Relaxed structures: Fe2CoNiB4

The amount of Ga in Fe2CoNiB4 was varied, by putting it in place of one Fe atom (site 2 of 2) in cells of 32 and 16 atoms. In each cell the atoms and the lattice relaxed.

Fe2CoNiB4 (Pm), spin-polarized, relaxed in PBEsol (VASP):
{"group": "Pm", "cell": {"a": 3.94, "b": 2.986, "c": 5.207, "beta": 90.85}, "sites": [["B", "1a", 0.1253, 0, 0.9658], ["B", "1a", 0.3769, 0, 0.4656], ["B", "1b", 0.6187, 0.5, 0.5361], ["B", "1b", 0.8766, 0.5, 0.0312], ["Co", "1b", 0.3743, 0.5, 0.1757], ["Fe", "1a", 0.6259, 0, 0.8212], ["Fe", "1b", 0.1257, 0.5, 0.6809], ["Ni", "1a", 0.8766, 0, 0.3236]]}

Ga substituting for Fe (site 2 of 2) in Fe2CoNiB4 (Pm), 12.5% Ga, spin-polarized, relaxed in PBEsol (VASP):
32
Lattice="-3.8644 0 -5.2273 3.9878 0 -5.3195 3.9261 -6.0083 -0.0461" pbc="T T T"
Co 1.596 -1.482 -9.667
Ni 3.555 -6.001 -8.879
B 1.65 -0.064 -8.162
B 1.561 -2.974 -8.082
B 2.373 -4.506 -7.775
B 2.54 -1.528 -7.69
Ga 4.443 -4.506 -7.092
Fe 0.555 -4.506 -6.947
Fe 0.591 -1.498 -6.936
Fe 6.401 -5.91 -6.315
Fe 2.561 -5.915 -6.247
Fe 2.561 -3.098 -6.247
B 0.543 -5.992 -5.487
B 0.543 -3.021 -5.487
B 4.481 -2.97 -5.439
B 0.555 -0.035 -5.393
B -0.462 -1.521 -5.172
B 3.464 -1.483 -5.218
B -0.43 -4.506 -5.106
B 3.485 -4.506 -5.017
Co 5.425 -4.506 -4.373
Co 1.534 -1.522 -4.393
Co 1.527 -4.506 -4.323
Ni -0.433 -3.011 -3.56
Ni 3.509 -2.939 -3.601
Ni -0.417 -0.065 -3.555
B 1.588 -2.94 -2.889
B 1.499 -0.03 -2.808
B 2.575 -4.506 -2.547
B 2.478 -1.477 -2.416
Fe 0.529 -1.506 -1.663
Fe 2.413 -3.103 -0.996

Ga substituting for Fe (site 2 of 2) in Fe2CoNiB4 (Pm), 25% Ga, spin-polarized, relaxed in PBEsol (VASP):
16
Lattice="-3.9358 2.9722 0.0822 3.9358 2.9722 -0.0822 0.1091 2.9722 -5.4233" pbc="T T T"
B -0.406 4.458 -5.256
B -0.422 7.43 -5.175
Co 1.626 4.458 -4.509
Co -2.389 4.458 -4.39
Ni -0.358 3.037 -3.651
Ni -0.358 5.88 -3.651
B 1.617 2.961 -2.996
B 1.617 5.956 -2.996
B 2.605 4.458 -2.633
B -1.584 4.458 -2.448
Ga 0.463 4.458 -1.771
Fe 0.515 1.486 -1.695
Fe 2.436 3.042 -1.055
Fe -1.5 2.903 -0.973
B 0.473 2.937 -0.135
B -3.463 3.008 -0.053
